Relaxed structures: CaMg2Bi2

One point defect at a time was put into CaMg2Bi2: Bi-on-Mg antisite; Bi interstitial; H interstitial. The perfect cell has 30 atoms. Its lattice was held, and the atoms relaxed.

A neutral Bi-on-Mg antisite in CaMg2Bi2 (P-3m1), 30-atom cell, relaxed in PBEsol (VASP):
{"group": "P31m", "cell": {"a": 8.197, "c": 15.186}, "sites": [["Bi", "1a", 0, 0, 0.1282], ["Bi", "1a", 0, 0, 0.6039], ["Bi", "1a", 0, 0, 0.8339], ["Bi", "2b", "1/3", "2/3", 0.1154], ["Bi", "2b", "1/3", "2/3", 0.6163], ["Bi", "3c", 0, 0.3365, 0.3806], ["Bi", "3c", 0, 0.3628, 0.8845], ["Ca", "3c", 0, 0.6642, 0.4974], ["Ca", "3c", 0, 0.6871, 0.0045], ["Mg", "1a", 0, 0, 0.3225], ["Mg", "2b", "1/3", "2/3", 0.3123], ["Mg", "2b", "1/3", "2/3", 0.8068], ["Mg", "3c", 0, 0.3266, 0.6834], ["Mg", "3c", 0, 0.339, 0.1863]]}

A neutral Bi interstitial in CaMg2Bi2 (P-3m1), 30-atom cell, spin-polarized, relaxed in PBEsol (VASP):
31
Lattice="7.0986 4.0984 0 7.0986 -4.0984 0 0 0 -15.186" pbc="T T T"
Bi 7.946 -1.429 -13.461
Bi 11.967 -1.089 -13.26
Bi 8.833 2.629 -13.176
Bi 4.885 -1.717 -12.914
Mg 6.592 0.901 -12.296
Mg 2.991 0.977 -12.322
Mg 9.698 0.114 -11.595
Mg 6.972 -1.753 -10.606
Mg 2.28 -1.289 -10.259
Mg 4.995 2.74 -10.272
Bi 9.543 -2.658 -9.408
Bi 7.167 1.104 -9.38
Bi 11.727 1.283 -9.23
Ca 0.023 -0.014 -7.597
Ca 4.752 -0.037 -7.578
Ca 9.497 -0.052 -7.487
Bi 7.155 -1.361 -5.803
Bi 2.38 -1.331 -5.827
Bi 4.801 2.709 -5.811
Mg 4.772 -2.717 -4.909
Mg 2.431 1.396 -4.781
Mg 7.154 1.391 -4.79
Mg 11.934 -1.274 -2.874
Mg 2.444 -1.207 -2.88
Mg 7.232 -1.228 -2.862
Bi 4.851 -2.575 -1.981
Bi 9.553 -2.578 -1.808
Bi 7.228 1.51 -1.826
Ca 4.849 0.171 -0.224
Ca 7.084 -3.892 -0.077
Ca 9.76 0.347 -0.087

A neutral H interstitial in CaMg2Bi2 (P-3m1), 30-atom cell, relaxed in PBEsol (VASP):
{"group": "P31m", "cell": {"a": 8.197, "c": 15.186}, "sites": [["Bi", "1a", 0, 0, 0.3616], ["Bi", "1a", 0, 0, 0.8748], ["Bi", "2b", "1/3", "2/3", 0.3855], ["Bi", "2b", "1/3", "2/3", 0.8839], ["Bi", "3c", 0, 0.6457, 0.6197], ["Bi", "3c", 0, 0.6622, 0.1161], ["Ca", "3c", 0, 0.2944, 0.5027], ["Ca", "3c", 0, 0.3308, 0.9977], ["H", "1a", 0, 0, 0.54], ["Mg", "1a", 0, 0, 0.1719], ["Mg", "1a", 0, 0, 0.6707], ["Mg", "2b", "1/3", "2/3", 0.1873], ["Mg", "2b", "1/3", "2/3", 0.6889], ["Mg", "3c", 0, 0.658, 0.3139], ["Mg", "3c", 0, 0.6645, 0.8132]]}
